Relaxed structures: CuBC4N4

The amount of Se in CuBC4N4 was varied, by putting it in place of one N atom in cells of 20 and 10 atoms. In each cell the atoms and the lattice relaxed.

CuBC4N4 (P-43m), relaxed in LDA (GPAW):
{"group": "P-43m", "cell": {"a": 5.311}, "sites": [["B", "1b", 0.5, 0.5, 0.5], ["C", "4e", 0.33, 0.33, 0.67], ["Cu", "1a", 0, 0, 0], ["N", "4e", 0.2045, 0.2045, 0.7955]]}

Se substituting for N in CuBC4N4 (P-43m), 12.5% Se, spin-polarized, relaxed in r2SCAN (our DFT code) (doubtful: the cells may differ in a second way, such as a distortion that only some of them made, so their differences needn't come from the stated change):
20
Lattice="-5.1832 0.2066 5.6398 0.0115 -5.5006 5.4411 -0.1726 5.7323 5.6772" pbc="T T T"
N -1.314 1.519 4.667
Cu -0.362 0.176 5.598
N -1.076 4.37 6.618
N -4.071 1.211 6.662
N -1.328 -0.76 6.93
C -1.717 3.746 7.347
C -3.539 1.938 7.383
C -3.676 -3.242 7.627
C -1.939 -1.383 7.684
B -2.633 2.871 8.31
B -2.832 -2.302 8.601
C -1.714 1.908 9.185
C -3.481 3.835 9.264
C -1.923 -3.22 9.504
C -3.808 -1.427 9.48
N -1.067 1.173 9.795
N -4.055 4.555 9.963
N -4.584 -0.816 10.074
Cu -5.152 5.706 11.104
Se -3.489 1.24 12.2

Se substituting for N in CuBC4N4 (P-43m), 12.5% Se, spin-polarized, relaxed in PBEsol (our DFT code) (doubtful: the cells may differ in a second way, such as a distortion that only some of them made, so their differences needn't come from the stated change):
20
Lattice="-5.2174 0.1721 5.5289 0.0151 -5.5238 5.372 -0.1393 5.7149 5.5628" pbc="T T T"
N -1.254 1.535 4.519
Cu -0.335 0.181 5.418
N -4.101 1.139 6.572
N -1.077 4.34 6.551
N -1.304 -0.754 6.718
C -3.543 1.868 7.282
C -1.726 3.69 7.262
C -3.644 -3.215 7.402
C -1.912 -1.393 7.471
B -2.647 2.806 8.209
B -2.787 -2.314 8.393
C -1.731 1.852 9.095
C -3.514 3.771 9.142
C -1.868 -3.219 9.292
C -3.766 -1.443 9.262
N -1.076 1.117 9.712
N -4.553 -0.818 9.84
N -4.113 4.5 9.823
Cu -5.202 5.642 10.952
Se -3.535 1.07 12.067

Se substituting for N in CuBC4N4 (P-43m), 25% Se, spin-polarized, relaxed in r2SCAN (our DFT code) (doubtful: the cells may differ in a second way, such as a distortion that only some of them made, so their differences needn't come from the stated change):
10
Lattice="-0.2093 -5.7378 -0.2093 -5.7378 -0.2093 -0.2093 -0.2093 -0.2093 -5.7378" pbc="T T T"
Se -4.829 -4.829 -4.829
N -1.461 -1.461 -4.702
C -3.856 -3.856 -3.856
C -2.053 -2.053 -3.905
B -2.955 -2.955 -2.955
C -2.053 -3.905 -2.053
C -3.905 -2.053 -2.053
N -1.461 -4.702 -1.461
N -4.702 -1.461 -1.461
Cu -0.428 -0.428 -0.428

Se substituting for N in CuBC4N4 (P-43m), 25% Se, spin-polarized, relaxed in PBEsol (our DFT code) (doubtful: the cells may differ in a second way, such as a distortion that only some of them made, so their differences needn't come from the stated change):
10
Lattice="-0.2105 -5.7223 -0.2105 -5.7223 -0.2105 -0.2105 -0.2105 -0.2105 -5.7223" pbc="T T T"
Se -4.821 -4.821 -4.821
N -1.454 -1.454 -4.7
C -2.05 -2.05 -3.899
C -3.847 -3.847 -3.847
B -2.947 -2.947 -2.947
C -2.05 -3.899 -2.05
C -3.899 -2.05 -2.05
N -1.454 -4.7 -1.454
N -4.7 -1.454 -1.454
Cu -0.422 -0.422 -0.422

Se substituting for N in CuBC4N4 (P-43m), 25% Se, spin-polarized, relaxed in LDA (GPAW) (doubtful: the cells may differ in a second way, such as a distortion that only some of them made, so their differences needn't come from the stated change):
10
Lattice="-0.1227 -5.5977 -0.1227 -5.5977 -0.1227 -0.1227 -0.1227 -0.1227 -5.5977" pbc="T T T"
Se -4.649 -4.649 -4.649
N -1.333 -1.333 -4.565
C -3.679 -3.679 -3.679
C -1.907 -1.907 -3.741
B -2.786 -2.786 -2.786
C -1.907 -3.741 -1.907
C -3.741 -1.907 -1.907
N -1.333 -4.565 -1.333
N -4.565 -1.333 -1.333
Cu -0.394 -0.394 -0.394

Se substituting for N in CuBC4N4 (P-43m), 25% Se, spin-polarized, relaxed in HSE06 (our DFT code) (doubtful: the cells may differ in a second way, such as a distortion that only some of them made, so their differences needn't come from the stated change):
10
Lattice="-0.3564 -5.9144 -0.3564 -5.9144 -0.3564 -0.3564 -0.3564 -0.3564 -5.9144" pbc="T T T"
Se -5.063 -5.063 -5.063
N -1.683 -1.683 -4.907
C -4.095 -4.095 -4.095
C -2.285 -2.285 -4.135
B -3.194 -3.194 -3.194
C -2.285 -4.135 -2.285
C -4.135 -2.285 -2.285
N -1.683 -4.907 -1.683
N -4.907 -1.683 -1.683
Cu -0.491 -0.491 -0.491
